Relaxed structures: SrMg2Pb

In SrMg2Pb, every Sr atom was replaced by Ca or Ba. Each began in the structure of SrMg2Pb, and the atoms and the lattice relaxed within its symmetry.

SrMg2Pb (P4/mmm), unstable to distortion according to a learned potential, relaxed in r2SCAN (VASP):
{"group": "P4/mmm", "cell": {"a": 3.91, "c": 7.949}, "sites": [["Mg", "2g", 0, 0, 0.2979], ["Pb", "1d", 0.5, 0.5, 0.5], ["Sr", "1c", 0.5, 0.5, 0]]}

SrMg2Pb (P4/mmm), unstable to distortion according to a learned potential, relaxed in LAK (VASP):
{"group": "P4/mmm", "cell": {"a": 3.981, "c": 7.923}, "sites": [["Mg", "2g", 0, 0, 0.2944], ["Pb", "1d", 0.5, 0.5, 0.5], ["Sr", "1c", 0.5, 0.5, 0]]}

CaMg2Pb (P4/mmm), relaxed in PBEsol (VASP):
{"group": "P4/mmm", "cell": {"a": 4.029, "c": 6.687}, "sites": [["Ca", "1c", 0.5, 0.5, 0], ["Mg", "2g", 0, 0, 0.2714], ["Pb", "1d", 0.5, 0.5, 0.5]]}

BaMg2Pb (P4/mmm), relaxed in PBEsol (VASP):
{"group": "P4/mmm", "cell": {"a": 3.947, "c": 7.995}, "sites": [["Ba", "1c", 0.5, 0.5, 0], ["Mg", "2g", 0, 0, 0.3011], ["Pb", "1d", 0.5, 0.5, 0.5]]}

BaMg2Pb (P4/mmm), relaxed in LAK (VASP):
{"group": "P4/mmm", "cell": {"a": 4.076, "c": 8.206}, "sites": [["Ba", "1c", 0.5, 0.5, 0], ["Mg", "2g", 0, 0, 0.3053], ["Pb", "1d", 0.5, 0.5, 0.5]]}

CaMg2Pb (P4/mmm), held on the lattice of SrMg2Pb, relaxed in r2SCAN (VASP):
{"group": "P4/mmm", "cell": {"a": 3.91, "c": 7.949}, "sites": [["Ca", "1c", 0.5, 0.5, 0], ["Mg", "2g", 0, 0, 0.288], ["Pb", "1d", 0.5, 0.5, 0.5]]}

CaMg2Pb (P4/mmm), held on the lattice of SrMg2Pb, relaxed in PBEsol (VASP):
{"group": "P4/mmm", "cell": {"a": 3.943, "c": 7.601}, "sites": [["Ca", "1c", 0.5, 0.5, 0], ["Mg", "2g", 0, 0, 0.2812], ["Pb", "1d", 0.5, 0.5, 0.5]]}
